Relaxed structures: B2NP

The outermost plane of P on both faces of a (11-20) film of B2NP was replaced by As or Sb. The film has 20 atoms in its cell. They relaxed, at the in-plane lattice that an earlier step gave it.

A (11-20) film of B2NP, about 7 Å thick (on the ordered crystal's own axes), relaxed in PBEsol (VASP):
20
Lattice="5.0893 0.0012 0 -1.6453 4.7325 0 0 0 18.7866" pbc="T T F"
P 4.252 0.518 6.089
B -0.501 2.303 6.674
N 0.758 3.052 6.851
B 0.915 4.542 6.983
B 0.125 0.129 7.83
P 3.369 2.997 7.877
N 1.641 0.607 7.992
B 1.548 2.361 8.017
P 4.229 0.63 9.393
B -0.668 2.492 9.393
N 0.83 2.937 9.393
B 0.708 4.709 9.393
N 1.641 0.607 10.794
B 1.548 2.361 10.769
P 3.369 2.997 10.909
B 0.125 0.129 10.957
B 0.915 4.542 11.803
N 0.758 3.052 11.935
B -0.501 2.303 12.112
P 4.252 0.518 12.698

A (11-20) film of B2NP, about 7 Å thick (on the ordered crystal's own axes), with As for the outermost P, relaxed in PBEsol (VASP):
20
Lattice="5.0893 0.0012 0 -1.6453 4.7325 0 0 0 19.6075" pbc="T T F"
As 4.254 0.488 6.333
B -0.49 2.323 7.064
N 0.762 3.055 7.268
B 0.883 4.54 7.381
B 0.13 0.128 8.25
P 3.377 2.994 8.286
N 1.641 0.608 8.411
B 1.55 2.366 8.432
P 4.223 0.635 9.804
B -0.666 2.496 9.804
N 0.834 2.94 9.804
B 0.707 4.713 9.804
N 1.641 0.608 11.196
B 1.55 2.366 11.175
P 3.377 2.994 11.322
B 0.13 0.128 11.358
B 0.883 4.54 12.227
N 0.762 3.055 12.339
B -0.49 2.323 12.543
As 4.254 0.488 13.274

A (11-20) film of B2NP, about 7 Å thick (on the ordered crystal's own axes), with Sb for the outermost P, relaxed in PBEsol (VASP):
20
Lattice="5.0893 0.0012 0 -1.6453 4.7325 0 0 0 19.6075" pbc="T T F"
Sb 4.248 0.446 6.036
B -0.466 2.355 7.019
N 0.777 3.06 7.287
B 0.826 4.543 7.357
B 0.133 0.126 8.25
P 3.392 2.981 8.279
N 1.64 0.609 8.425
B 1.555 2.372 8.444
P 4.216 0.637 9.804
B -0.66 2.502 9.804
N 0.843 2.942 9.804
B 0.703 4.719 9.804
N 1.64 0.609 11.183
B 1.555 2.372 11.164
P 3.392 2.981 11.328
B 0.133 0.126 11.358
N 0.777 3.06 12.32
B 0.826 4.543 12.25
B -0.466 2.355 12.589
Sb 4.248 0.446 13.572
